Computed properties of Rh2Co3Cu3Al8 (Pmm2)

The starting structure is that of PtNi3Al4 (P4/mmm), with Ni replaced by equal parts of Co and Cu and Pt replaced by Rh in one ordered arrangement.

Method
Structure relaxed by PBEsol in the program VASP. Relaxed separately: the machine-learned potential PET-OMat-S.

Computing times, on virtual CPUs of a shared server
Method | k-points | One run
PBEsol (VASP) | 12×6×3 | 5.1 min on 16 CPUs
PET-OMat-S | n/a | under 1 s on 1 CPU
One run is the wall time to compute the 16-atom cell from scratch, at fixed geometry with those k-points, plus any analysis of its bands, orbitals and charges, which differs between methods.

The density of states is a broadened average over interpolated bands, and can be 20% or more from the value at the Fermi level itself. The spins were started parallel, and another order may lie lower.

Structure
data_Rh2Co3Cu3Al8
_symmetry_space_group_name_H-M 'Pmm2'
_symmetry_Int_Tables_number 25
_cell_length_a 2.903
_cell_length_b 5.838
_cell_length_c 11.654
_cell_angle_alpha 90
_cell_angle_beta 90
_cell_angle_gamma 90
loop_
_atom_site_label
_atom_site_fract_x
_atom_site_fract_y
_atom_site_fract_z
Al1 0 0.2414 0.1278
Al2 0 0.2521 0.8669
Al3 0 0.2493 0.6332
Al4 0 0.241 0.3719
Co1 0.5 0 0.7489
Co2 0.5 0 0.2499
Co3 0.5 0.5 0.7469
Cu1 0.5 0 0.5045
Cu2 0.5 0.5 0.5022
Cu3 0.5 0.5 0.2509
Rh1 0.5 0 0.9964
Rh2 0.5 0.5 0.0007

Properties
Property | PBEsol | PET-OMat-S
Formation energy (eV/atom) | −0.592 | −0.573
Spin moment per atom (μB) | 0.04 | n/a
Volume per atom (Å³) | 12.35 | 12.72
Bulk modulus (GPa) | n/a | 150
Density of states within 0.4 eV of E_F (states/eV per atom) | 0.35 | n/a

It has no band gap in PBEsol.

Stability
At 0 K, PET-OMat-S finds no imaginary vibration in a supercell of 32 atoms.